Crystal record: ScAlO3 (Pmc21)

ScAlO3 was modelled from YAlO3 (Pmc21) by replacing Y by Sc.

r2SCAN: meta-GGA DFT (our DFT code), gave the structure
G0W0@HSE06: many-body GW (VASP), at the r2SCAN geometry

Computing times, on virtual CPUs of a shared AMD EPYC server
Method | k-points | One run
r2SCAN (our DFT code) | 8×5×5 | 30 s on 1 CPU
r2SCAN+rVV10 (our DFT code) | 8×5×5 | 61 s on 1 CPU
TASK (GPAW) | 8×5×5 | not given
HISS+SOC (our DFT code) | 4×3×3 | 2.1 min on 2 CPUs
HSE06 (VASP) | 4×3×3 | not given
G0W0@HSE06 (VASP) | 4×2×2 | not given
evGW@r2SCAN (VASP) | 4×2×2 | not given
G0W0+BSE (VASP) | 7×4×4 | not given
One run is the wall time to compute the 10-atom cell from scratch, at fixed geometry with those k-points, plus any analysis of its bands, orbitals and charges, which differs between methods. The time of a method with +BSE in its name includes its semilocal bands and screening, but not the run whose gap it borrows.

The G0W0@HSE06 gap is rough, as its basis and k-mesh aren't fully converged. For the thermal conductivity, force constants were fitted to randomly displaced supercells, with k-meshes of their own, for the phonons' Boltzmann equation with three-phonon, four-phonon and isotope scattering. The crystal is perfect, ordered and at its 0 K volume, and conduction and scattering by electrons are left out. With r2SCAN or PBEsol, half of about 90 measured crystals came within a fifth and nine in ten within a factor of 2, not counting the softest and most anharmonic, for which no value is given. Heat that tunnels between modes is added, by Wigner's formula. Where vibrations are sensitive to thermal motion, as here, PBEsol has typically come out a sixth too low. A random alloy can conduct several times less than an ordered one, and tens of times less if its masses differ widely.

The crystal is orthorhombic (Pmc21). Its primitive cell in fractional coordinates:
a, b, c = 3.256, 5.678, 5.444 Å; α, β, γ = 90°, 90°, 90°
O 0 0.2181 0.6106
O 0 0.7819 0.1106
O 0.5 0.1024 0.2804
O 0.5 0.8976 0.7804
O 0.5 0.3964 0.9046
O 0.5 0.6036 0.4046
Al 0.5 0.3229 0.5453
Al 0.5 0.6771 0.0453
Sc 0 0.1393 0.989
Sc 0 0.8607 0.489

Property | r2SCAN | G0W0@HSE06
Band gap (eV) | 4.15 | 6.54
Formation energy (eV/atom) | −3.464 | n/a
Volume per atom (Å³) | 10.06 | n/a
Mean lattice thermal conductivity at 300 K (W/(m K)) | 5.30 | n/a

In r2SCAN the gap is indirect; the valence edge is mainly O p; the conduction edge is mainly Sc d. evGW@r2SCAN tends to overestimate gaps. The self-consistent evGW@r2SCAN in the program VASP gives a band gap of 7.17 eV. LDA in the program VASP has no result, as it relaxes the parent to another structure. Excitons were added by the Bethe-Salpeter equation (G0W0+BSE, in VASP), on PBEsol bands moved rigidly to the gap of G0W0@HSE06. In tests, such excitons' binding energies lay up to 35% above those of published calculations. The ions are held still. In a polar crystal their screening weakens the real binding, at times severalfold if it is well under 1 eV. The equation's k-mesh and limited bands can put its refractive index 5% off, or 10% near the absorption edge. Too narrow a borrowed gap puts the excitons too low by as much, and an index too high. In G0W0+BSE, the lowest direct exciton's binding energy is 0.71 eV and the mean refractive index at 589 nm is 2.00. The binding energy counts from the smallest direct gap, and that exciton is dark or weak.

At 0 K, r2SCAN finds no imaginary vibration at the zone centre, though the machine-learned potential PET-OMat-S finds it unstable, with imaginary vibration in a supercell of 40 atoms (down to 43i cm⁻¹).